Zn2N (P42/mnm)

This crystal was built from Co2N (P42/mnm) by replacing Co by Zn.

Method
The geometry is from r2SCAN (VASP, 520 eV cutoff) under symmetry constraints. Single-point runs followed with RPA@r2SCAN (VASP). Values from PBEsol (VASP) and the machine-learned potential PET-OMat-S follow a separate relaxation.

Computing times, on virtual CPUs of a shared Intel Xeon server
Method | k-points | One run
r2SCAN (VASP) | 8×8×13 | not given
PBEsol (VASP) | 8×8×13 | not given
v2-sregTM (VASP) | 8×8×13 | not given
SCAN (GPAW) | 8×8×13 | 4.8 min on 8 CPUs
HSE06 (VASP) | 5×5×7 | not given
RPA@r2SCAN (VASP) | n/a | not given
PET-OMat-S | n/a | under 1 s on 1 CPU
One run is the wall time to compute the 6-atom cell from scratch, at fixed geometry with those k-points, plus any analysis of its bands, orbitals and charges, which differs between methods. The RPA's time for a cell covers about twenty starts of its program, on the primitive cell and several k-meshes, which count as one run.

A machine-learned potential finds that this structure, once disturbed, distorts and gains at least 181 meV per atom. The RPA's numerical error is about 5 meV per atom in a crystal with a clear gap and 15 in one without, or at times three times that, so it doesn't resolve smaller differences. Optical values are for the mean permittivity over polarisations, from direct transitions, broadened by 0.1 eV or more, and lack excitons, local fields and phonons. They have a k-mesh of their own (16×16×26), which can leave them a few per cent off. Free electrons have Gaussian fillings of 0.2 eV here, and an assumed damping of 0.1 eV. In tests on known metals, the reflectance of orange or red light was typically 5 points off, but up to 30 in coloured ones such as copper and gold. In tests on known crystals, the index and extinction at 193 nm were typically 0.1 off, and at times 0.6.

Structure
data_Zn2N
_symmetry_space_group_name_H-M 'P42/mnm'
_symmetry_Int_Tables_number 136
_cell_length_a 4.906
_cell_length_b 4.906
_cell_length_c 3.147
_cell_angle_alpha 90
_cell_angle_beta 90
_cell_angle_gamma 90
loop_
_atom_site_label
_atom_site_fract_x
_atom_site_fract_y
_atom_site_fract_z
N1 0 0 0
Zn1 0.295 0.295 0

Properties
Formation energy (eV/atom): r2SCAN gives 0.305, PBEsol gives 0.319, RPA@r2SCAN gives 0.316, PET-OMat-S gives 0.316
Volume per atom (Å³): r2SCAN gives 12.62, PBEsol gives 12.51, PET-OMat-S gives 13.07
Reflectance at 589 nm (%): r2SCAN gives 17.2, PBEsol gives 24.4
Refractive index at 589 nm: r2SCAN gives 1.87, PBEsol gives 2.11
Extinction coefficient at 193 nm: r2SCAN gives 1.70, PBEsol gives 1.86
Bulk modulus (GPa): PET-OMat-S gives 99

It has no band gap in r2SCAN, and the states at the Fermi level are mainly N p, Zn p and Zn s.

Stability
At 0 K, local-orbital BLYP in the program SIESTA finds it unstable, with imaginary vibration at the zone centre (down to 42i cm⁻¹). In r2SCAN it is unstable against its elements.